MnPd7 (I4/mmm)

MnPd7 was built from MnPt7 (Fm-3m) by replacing Pt by Pd.

Method
PBEsol: plane-wave DFT (VASP), gave the structure
MACE-MPA-0: machine-learned potential, relaxed for itself
r2SCAN: meta-GGA DFT (VASP), at the PBEsol geometry
mBEEF: meta-GGA DFT (VASP), at the PBEsol geometry

Computing times, on virtual CPUs of a shared Intel Xeon server
Method | k-points | One run
PBEsol (VASP) | 5×5×4 | not given
r2SCAN (VASP) | 5×5×4 | not given
mBEEF (VASP) | 5×5×4 | not given
MACE-MPA-0 | n/a | under 1 s on 1 CPU
PBEsol+DMFT (w2dynamics) | 10×10×10 | 23 min on 16 CPUs
One run is the wall time to compute the 16-atom cell from scratch, at fixed geometry with those k-points, plus any analysis of its bands, orbitals and charges, which differs between methods. DMFT's k-points and times are for primitive cells, which can have fewer atoms, and one run covers its bands and all the iterations of its loop.

The relaxed crystal lies within 0.1 Å of the higher symmetry Fm-3m. In a test of crystals so near a higher symmetry, about one in twenty had stopped over 1 meV per atom short of its minimum. The formation energy's elemental references include antiferromagnetic fcc Mn. mBEEF is a meta-GGA that was fitted to molecules, solids and adsorption together. The density of states is a broadened average over interpolated bands, and can be 20% or more from the value at the Fermi level itself. Bulk MnPd7 was computed with one antiparallel order, which can lower its symmetry. At its relaxed geometry under PBEsol, the parallel order ends about 30 meV per magnetic atom higher, and no other order was tried.

Structure
The crystal is tetragonal, I4/mmm (No. 139), with a = 5.458 Å, c = 7.755 Å. Its sites are Mn 2a (0, 0, 0); Pd 2b (0, 0, 1/2), 4c (0, 1/2, 0), 8f (1/4, 1/4, 1/4).

Stability
At 0 K, MACE-MPA-0 finds no imaginary vibration in a supercell of 64 atoms.

Properties
Property | Method and value
Formation energy (eV/atom) | PBEsol gives −0.105, MACE-MPA-0 gives −0.146
Volume per atom (Å³) | PBEsol gives 14.44, MACE-MPA-0 gives 15.46
Bulk modulus (GPa) | MACE-MPA-0 gives 143
Density of states within 0.4 eV of E_F (states/eV per atom) | PBEsol gives 1.19, r2SCAN gives 1.08, mBEEF gives 1.08

It has no band gap in PBEsol, and the states at the Fermi level are mainly Pd d. Dynamical mean-field theory (PBEsol+DMFT in w2dynamics; U = 6 eV and J = 0.76 eV on Mn d; U = 5.1 eV and J = 0.7 eV on Pd d) describes the paramagnet at 600 K. Such results depend on U and J. The paramagnet is a metal whose carriers scatter off the localised d electrons of Mn, so no mass enhancement is given. It has unscreened d moments of up to 4.2 μB.